Relaxed structures: In6Se7

Hydrostatic pressure was applied to In6Se7. The atoms and the lattice relaxed at each pressure.

In6Se7 (P21/m), at 0.5 GPa, relaxed in PBEsol (VASP):
{"group": "P2_1/m", "cell": {"a": 9.375, "b": 4.057, "c": 17.404, "beta": 100.61}, "sites": [["In", "2e", 0.0154, 0.75, 0.6068], ["In", "2e", 0.0604, 0.75, 0.1212], ["In", "2e", 0.1837, 0.25, 0.8099], ["In", "2e", 0.3264, 0.75, 0.4668], ["In", "2e", 0.3517, 0.25, 0.0465], ["In", "2e", 0.4615, 0.75, 0.2703], ["Se", "2e", 0.1222, 0.75, 0.3362], ["Se", "2e", 0.1615, 0.75, 0.9885], ["Se", "2e", 0.1693, 0.25, 0.5321], ["Se", "2e", 0.2397, 0.25, 0.1805], ["Se", "2e", 0.2519, 0.75, 0.7237], ["Se", "2e", 0.4486, 0.25, 0.9061], ["Se", "2e", 0.4684, 0.25, 0.4047]]}

In6Se7 (P21/m), at 1 GPa, relaxed in PBEsol (VASP):
{"group": "P2_1/m", "cell": {"a": 9.346, "b": 4.045, "c": 17.317, "beta": 100.71}, "sites": [["In", "2e", 0.0154, 0.75, 0.6071], ["In", "2e", 0.0585, 0.75, 0.1199], ["In", "2e", 0.183, 0.25, 0.8089], ["In", "2e", 0.3262, 0.75, 0.4667], ["In", "2e", 0.352, 0.25, 0.0465], ["In", "2e", 0.4601, 0.75, 0.2697], ["Se", "2e", 0.1218, 0.75, 0.3351], ["Se", "2e", 0.1612, 0.75, 0.9872], ["Se", "2e", 0.1698, 0.25, 0.5323], ["Se", "2e", 0.2386, 0.25, 0.1804], ["Se", "2e", 0.2541, 0.75, 0.7231], ["Se", "2e", 0.4489, 0.25, 0.9057], ["Se", "2e", 0.4679, 0.25, 0.4041]]}

In6Se7 (P21/m), at 1.5 GPa, relaxed in PBEsol (VASP):
{"group": "P2_1/m", "cell": {"a": 9.317, "b": 4.034, "c": 17.24, "beta": 100.7}, "sites": [["In", "2e", 0.0151, 0.75, 0.6075], ["In", "2e", 0.0571, 0.75, 0.1189], ["In", "2e", 0.1824, 0.25, 0.808], ["In", "2e", 0.3261, 0.75, 0.4667], ["In", "2e", 0.3524, 0.25, 0.0466], ["In", "2e", 0.4587, 0.75, 0.269], ["Se", "2e", 0.1217, 0.75, 0.334], ["Se", "2e", 0.1611, 0.75, 0.986], ["Se", "2e", 0.1701, 0.25, 0.5325], ["Se", "2e", 0.2376, 0.25, 0.1804], ["Se", "2e", 0.256, 0.75, 0.7226], ["Se", "2e", 0.4491, 0.25, 0.9052], ["Se", "2e", 0.4677, 0.25, 0.4036]]}
